Computed properties of Y5PdCu4 (P4/mmm)

The starting structure is a calculated one from the Alexandria database (agm003639942).

How was it computed?
Our DFT code relaxed the cell in r2SCAN, with our DFT code's soft PAW datasets, plane waves to 500 eV, Gaussian smearing of 0.1 eV. That geometry also served for the hybrid HSE06 (our DFT code). A copy was also relaxed with PBEsol (our DFT code) and the machine-learned potential PET-OMAD-S.

Computing times, on virtual CPUs of a shared AMD EPYC server
Method | k-points | One run
r2SCAN (our DFT code) | 9×9×2 | 58 s on 1 CPU
r2SCAN (GPAW) | 9×9×2 | not given
PBEsol (our DFT code) | 9×9×2 | 40 s on 1 CPU
HSE06 (our DFT code) | 9×9×2 | 77 s on 6 CPUs
HISS (our DFT code) | 9×9×2 | 53 s on 6 CPUs
PET-OMAD-S | n/a | under 1 s on 1 CPU
One run is the wall time to compute the 10-atom cell from scratch, at fixed geometry with those k-points, plus any analysis of its bands, orbitals and charges, which differs between methods.

HSE06 tends to make a metal's bands too wide and its moments too large, so a GGA is often nearer to measurement. The density of states is a broadened average over interpolated bands, and can be 20% or more from the value at the Fermi level itself.

Where are the atoms?
The crystal is tetragonal (P4/mmm). Its primitive cell in fractional coordinates:
a, b, c = 3.487, 3.487, 17.185 Å; α, β, γ = 90°, 90°, 90°
Cu 0.5 0.5 0.0989
Cu 0.5 0.5 0.9011
Cu 0.5 0.5 0.2996
Cu 0.5 0.5 0.7004
Y 0 0 0
Y 0 0 0.1999
Y 0 0 0.8001
Y 0 0 0.3986
Y 0 0 0.6014
Pd 0.5 0.5 0.5

What does the calculation predict?
Property | Method and value
Formation energy (eV/atom) | r2SCAN gives −0.375, PBEsol gives −0.350, PET-OMAD-S gives −0.358
Volume per atom (Å³) | r2SCAN gives 20.90, PBEsol gives 20.23, PET-OMAD-S gives 20.22
Bulk modulus (GPa) | PBEsol gives 82, PET-OMAD-S gives 76
Density of states at E_F (states/eV per atom) | r2SCAN gives 0.59, HSE06 gives 0.51, PBEsol gives 0.64
Highest phonon at Γ (cm⁻¹) | PBEsol gives 178, PET-OMAD-S gives 170

It has no band gap in r2SCAN. It has none in HSE06 or HISS either.

What is known of its stability?
At 0 K, PBEsol finds no imaginary vibration at the zone centre.